Relaxed structures: CdZnSeTe

The amount of P in CdZnSeTe was varied, by putting it in place of one Se atom in cells of 28 and 16 atoms. In each cell the atoms and the lattice relaxed.

CdZnSeTe (R3m), relaxed in N12 (VASP):
{"group": "R3m", "cell": {"a": 4.295, "c": 21.326}, "sites": [["Cd", "3a", 0, 0, 0.7432], ["Se", "3a", 0, 0, 0.62], ["Te", "3a", 0, 0, 0.1319], ["Zn", "3a", 0, 0, 0.2549]]}

P substituting for Se in CdZnSeTe (R3m), 14.3% P, relaxed in r2SCAN (VASP):
{"group": "R3", "cell": {"a": 11.219, "c": 21.734}, "sites": [["Cd", "3a", 0, 0, 0.8769], ["Cd", "9b", 0.0478, 0.8104, 0.5503], ["Cd", "9b", 0.1441, 0.4261, 0.8834], ["P", "3a", 0, 0, 0.7631], ["Se", "9b", 0.0484, 0.8095, 0.4293], ["Se", "9b", 0.1426, 0.4268, 0.7626], ["Te", "3a", 0, 0, 0.2761], ["Te", "9b", 0.0452, 0.8115, 0.9434], ["Te", "9b", 0.1418, 0.4265, 0.2765], ["Zn", "3a", 0, 0, 0.399], ["Zn", "9b", 0.049, 0.8105, 0.0658], ["Zn", "9b", 0.1579, 0.4471, 0.4004]]}

P substituting for Se in CdZnSeTe (R3m), 14.3% P, relaxed in PBEsol (VASP):
{"group": "R3", "cell": {"a": 11.133, "c": 21.543}, "sites": [["Cd", "3a", 0, 0, 0.6949], ["Cd", "9b", 0.052, 0.2409, 0.3547], ["Cd", "9b", 0.144, 0.7147, 0.6877], ["P", "3a", 0, 0, 0.8089], ["Se", "9b", 0.049, 0.2402, 0.4756], ["Se", "9b", 0.1431, 0.7156, 0.8089], ["Te", "3a", 0, 0, 0.2954], ["Te", "9b", 0.049, 0.2407, 0.9616], ["Te", "9b", 0.1451, 0.7113, 0.2947], ["Zn", "3a", 0, 0, 0.1723], ["Zn", "9b", 0.0443, 0.2209, 0.8376], ["Zn", "9b", 0.1437, 0.7155, 0.172]]}

P substituting for Se in CdZnSeTe (R3m), 14.3% P, relaxed in N12 (VASP):
{"group": "R3", "cell": {"a": 11.187, "c": 21.564}, "sites": [["Cd", "3a", 0, 0, 0.9807], ["Cd", "9b", 0.0517, 0.2405, 0.64], ["Cd", "9b", 0.1434, 0.7144, 0.973], ["P", "3a", 0, 0, 0.0945], ["Se", "9b", 0.0495, 0.24, 0.761], ["Se", "9b", 0.1426, 0.7148, 0.0943], ["Te", "3a", 0, 0, 0.5812], ["Te", "9b", 0.0486, 0.2404, 0.2478], ["Te", "9b", 0.1455, 0.7117, 0.5808], ["Zn", "3a", 0, 0, 0.4579], ["Zn", "9b", 0.0441, 0.2197, 0.1237], ["Zn", "9b", 0.1441, 0.7158, 0.4578]]}

P substituting for Se in CdZnSeTe (R3m), 25% P, relaxed in r2SCAN (VASP):
{"group": "R3m", "cell": {"a": 8.391, "c": 21.911}, "sites": [["Cd", "3a", 0, 0, 0.7313], ["Cd", "9b", 0.1696, 0.3391, 0.073], ["P", "3a", 0, 0, 0.6189], ["Se", "9b", 0.0015, 0.5007, 0.62], ["Te", "3a", 0, 0, 0.1336], ["Te", "9b", 0.1707, 0.3414, 0.4682], ["Zn", "3a", 0, 0, 0.257], ["Zn", "9b", 0.0219, 0.511, 0.2586]]}

P substituting for Se in CdZnSeTe (R3m), 25% P, relaxed in PBEsol (VASP):
{"group": "R3m", "cell": {"a": 8.32, "c": 21.735}, "sites": [["Cd", "3a", 0, 0, 0.73], ["Cd", "9b", 0.17, 0.3399, 0.0735], ["P", "3a", 0, 0, 0.6176], ["Se", "9b", 0.002, 0.501, 0.6202], ["Te", "3a", 0, 0, 0.1338], ["Te", "9b", 0.172, 0.3439, 0.4683], ["Zn", "3a", 0, 0, 0.2571], ["Zn", "9b", 0.0199, 0.5099, 0.2586]]}

P substituting for Se in CdZnSeTe (R3m), 25% P, relaxed in N12 (VASP):
{"group": "R3m", "cell": {"a": 8.358, "c": 21.768}, "sites": [["Cd", "3a", 0, 0, 0.2293], ["Cd", "9b", 0.1698, 0.3396, 0.574], ["P", "3a", 0, 0, 0.1172], ["Se", "9b", 0.0013, 0.5007, 0.1206], ["Te", "3a", 0, 0, 0.6338], ["Te", "9b", 0.1723, 0.3446, 0.9677], ["Zn", "3a", 0, 0, 0.7574], ["Zn", "9b", 0.0206, 0.5103, 0.7585]]}
